Relaxed structures: SrAsH

One point defect at a time was put into SrAsH: As vacancy; Sr vacancy; H interstitial. The perfect cell has 36 atoms. Its lattice was held, and the atoms relaxed.

A neutral As vacancy in SrAsH (R3m), 36-atom cell, relaxed in r2SCAN:
{"group": "P3m1", "cell": {"a": 9.525, "c": 10.246}, "sites": [["As", "1a", 0, 0, 0.1713], ["As", "1c", "2/3", "1/3", 0.8376], ["As", "3d", 0.0021, 0.5011, 0.1724], ["As", "3d", 0.1668, 0.3336, 0.8338], ["As", "3d", 0.3334, 0.1667, 0.5036], ["H", "1a", 0, 0, 0.3218], ["H", "1b", "1/3", "2/3", 0.5107], ["H", "1c", "2/3", "1/3", 0.9882], ["H", "3d", 0.0012, 0.5006, 0.3238], ["H", "3d", 0.1708, 0.3417, 0.9846], ["H", "3d", 0.3314, 0.1657, 0.6546], ["Sr", "1a", 0, 0, 0.6734], ["Sr", "1b", "1/3", "2/3", 0.0058], ["Sr", "1c", "2/3", "1/3", 0.3411], ["Sr", "3d", 0.1658, 0.3317, 0.336], ["Sr", "3d", 0.3326, 0.1663, 0.0072], ["Sr", "3d", 0.5012, 0.0025, 0.6774]]}

A neutral As vacancy in SrAsH (R3m), 36-atom cell, relaxed in PBEsol:
{"group": "P3m1", "cell": {"a": 9.408, "c": 10.022}, "sites": [["As", "1b", "1/3", "2/3", 0.8348], ["As", "1c", "2/3", "1/3", 0.1704], ["As", "3d", 0.1656, 0.3313, 0.1702], ["As", "3d", 0.3336, 0.1668, 0.8326], ["As", "3d", 0.5, 0.0001, 0.502], ["H", "1a", 0, 0, 0.5107], ["H", "1b", "1/3", "2/3", 0.9913], ["H", "1c", "2/3", "1/3", 0.3268], ["H", "3d", 0.1677, 0.3354, 0.3274], ["H", "3d", 0.3254, 0.1627, 0.9893], ["H", "3d", 0.5004, 0.0008, 0.6591], ["Sr", "1a", 0, 0, 0.0033], ["Sr", "1b", "1/3", "2/3", 0.3387], ["Sr", "1c", "2/3", "1/3", 0.6713], ["Sr", "3d", 0.1672, 0.3344, 0.6743], ["Sr", "3d", 0.3338, 0.1669, 0.3346], ["Sr", "3d", 0.5004, 0.0008, 0.0048]]}

A neutral Sr vacancy in SrAsH (R3m), 36-atom cell, relaxed in r2SCAN:
{"group": "P3m1", "cell": {"a": 9.525, "c": 10.246}, "sites": [["As", "1a", 0, 0, 0.169], ["As", "1b", "1/3", "2/3", 0.4953], ["As", "1c", "2/3", "1/3", 0.8336], ["As", "3d", 0.1622, 0.3245, 0.8318], ["As", "3d", 0.3331, 0.1665, 0.5026], ["As", "3d", 0.5012, 0.0024, 0.1717], ["H", "1a", 0, 0, 0.3192], ["H", "1b", "1/3", "2/3", 0.6452], ["H", "1c", "2/3", "1/3", 0.9838], ["H", "3d", 0.1961, 0.3921, 0.9703], ["H", "3d", 0.332, 0.166, 0.6528], ["H", "3d", 0.5113, 0.0225, 0.3216], ["Sr", "1a", 0, 0, 0.673], ["Sr", "1c", "2/3", "1/3", 0.3402], ["Sr", "3d", 0.008, 0.504, 0.6729], ["Sr", "3d", 0.1689, 0.3377, 0.3309], ["Sr", "3d", 0.3307, 0.1653, 0.0024]]}

A neutral Sr vacancy in SrAsH (R3m), 36-atom cell, relaxed in PBEsol:
{"group": "P3m1", "cell": {"a": 9.408, "c": 10.022}, "sites": [["As", "1a", 0, 0, 0.4942], ["As", "1b", "1/3", "2/3", 0.8316], ["As", "1c", "2/3", "1/3", 0.1673], ["As", "3d", 0.0002, 0.5001, 0.501], ["As", "3d", 0.1668, 0.3336, 0.1686], ["As", "3d", 0.3404, 0.1702, 0.8303], ["H", "1a", 0, 0, 0.65], ["H", "1b", "1/3", "2/3", 0.9878], ["H", "1c", "2/3", "1/3", 0.3235], ["H", "3d", 0.1765, 0.353, 0.3245], ["H", "3d", 0.2784, 0.1392, 0.9761], ["H", "3d", 0.5007, 0.0013, 0.6571], ["Sr", "1b", "1/3", "2/3", 0.3356], ["Sr", "1c", "2/3", "1/3", 0.6706], ["Sr", "3d", 0.163, 0.326, 0.6702], ["Sr", "3d", 0.3293, 0.1646, 0.3285], ["Sr", "3d", 0.5012, 0.0023, 0.0002]]}

A neutral H interstitial in SrAsH (R3m), 36-atom cell, relaxed in r2SCAN:
37
Lattice="-4.7627 -8.2492 0 9.5253 0 0 0 0 10.2463" pbc="T T T"
Sr 0.028 -8.236 0.056
Sr 4.774 -8.196 0.101
Sr 2.474 -4.148 0.144
Sr 7.13 -4.117 0.101
As 0.021 -5.484 1.735
As 2.404 -1.357 1.735
As 7.167 -1.359 1.728
As 4.798 -5.49 1.777
H 0.023 -5.455 3.275
H 4.774 -5.477 3.316
H 2.38 -1.373 3.275
H 7.204 -1.38 3.277
Sr -2.36 -6.857 3.475
Sr 2.394 -6.86 3.479
Sr 0.015 -2.729 3.483
Sr 4.782 -2.724 3.479
As 0.008 -8.224 5.128
As 4.772 -8.224 5.171
As 2.379 -4.094 5.172
As 7.153 -4.101 5.171
H -4.743 -8.22 6.713
H 0.007 -8.224 6.672
H -2.371 -4.112 6.713
H 2.349 -4.076 6.724
Sr 0.005 -5.52 6.849
Sr 2.427 -1.325 6.849
Sr 7.1 -1.32 6.826
Sr 4.76 -5.468 6.898
As -2.379 -6.846 8.578
As 2.391 -6.844 8.572
As 0.082 -2.768 8.556
As 4.767 -2.729 8.572
H 8.247 -1.982 8.975
H -2.335 -6.872 10.119
H 2.37 -6.883 10.114
H 0.229 -2.85 10.108
H 4.79 -2.691 10.114

A neutral H interstitial in SrAsH (R3m), 36-atom cell, relaxed in PBEsol:
37
Lattice="-4.7039 -8.1474 0 9.4078 0 0 0 0 10.0218" pbc="T T T"
Sr 0.027 -8.134 0.031
Sr 4.721 -8.093 0.076
Sr 2.443 -4.097 0.116
Sr 7.043 -4.072 0.076
As 0.022 -5.416 1.678
As 4.74 -5.423 1.724
As 2.374 -1.341 1.678
As 7.077 -1.341 1.667
H 0.026 -5.388 3.244
H 2.352 -1.359 3.244
H 7.114 -1.363 3.243
H 4.717 -5.41 3.288
Sr -2.33 -6.773 3.376
Sr 2.365 -6.775 3.378
Sr 0.015 -2.695 3.38
Sr 4.723 -2.691 3.378
As 0.008 -8.123 4.995
As 4.715 -8.124 5.038
As 7.067 -4.051 5.038
As 2.348 -4.042 5.04
H -4.682 -8.112 6.605
H 0.007 -8.123 6.564
H -2.347 -4.066 6.606
H 2.331 -4.032 6.619
Sr 7.015 -1.305 6.647
Sr 0.004 -5.451 6.678
Sr 4.703 -5.402 6.722
Sr 2.396 -1.308 6.678
As -2.349 -6.762 8.37
As 2.363 -6.763 8.367
As 0.076 -2.731 8.358
As 4.712 -2.695 8.367
H 8.116 -1.942 8.792
H -2.306 -6.787 9.937
H 2.342 -6.802 9.935
H 0.221 -2.809 9.937
H 4.734 -2.658 9.935
